Computed properties of NaLiV2Se4 (P2/m)

The starting structure is that of LiVS2 (P-3m1), with half of the Li replaced by Na and S replaced by Se in one ordered arrangement.

How was it computed?
Structure relaxed by PBEsol in the program GPAW. Relaxed separately: the machine-learned potential MACE-MPA-0.

Computing times, on virtual CPUs of a shared server
Method | k-points | One run
PBEsol (GPAW) | 6×11×6 | 5.3 min on 8 CPUs
MACE-MPA-0 | n/a | under 1 s on 1 CPU
One run is the wall time to compute the 8-atom cell from scratch, at fixed geometry with those k-points, plus any analysis of its bands, orbitals and charges, which differs between methods.

A machine-learned potential finds that this structure, once disturbed, distorts and gains at least 18 meV per atom. The density of states is a broadened average over interpolated bands, and can be 20% or more from the value at the Fermi level itself. The spins were started parallel, and another order may lie lower. The k-mesh alone can make changes of about 3% in the density of states, so its trend here is hardly resolved.

What does the calculation predict?
Formation energy (eV/atom): PBEsol gives −0.863, MACE-MPA-0 gives −0.867
Spin moment per atom (μB): PBEsol gives 0.50
Volume per atom (Å³): PBEsol gives 19.23, MACE-MPA-0 gives 20.43
Bulk modulus (GPa): MACE-MPA-0 gives 43
Density of states at E_F (states/eV per atom): PBEsol gives 0.99

It has no band gap in PBEsol, and the states at the Fermi level are mainly V d.

What is known of its stability?
At 0 K, MACE-MPA-0 finds it unstable, with imaginary vibration at the zone centre (down to 83i cm⁻¹).

Where are the atoms?
data_NaLiV2Se4
_symmetry_space_group_name_H-M 'P2/m'
_symmetry_Int_Tables_number 10
_cell_length_a 6.466
_cell_length_b 3.602
_cell_length_c 6.605
_cell_angle_alpha 90
_cell_angle_beta 90.17
_cell_angle_gamma 90
loop_
_atom_site_label
_atom_site_fract_x
_atom_site_fract_y
_atom_site_fract_z
Li1 0 0 0.5
Na1 0.5 0.5 0.5
V1 0 0 0
V2 0.5 0.5 0
Se1 0.1656 0.5 0.7804
Se2 0.3244 0 0.2114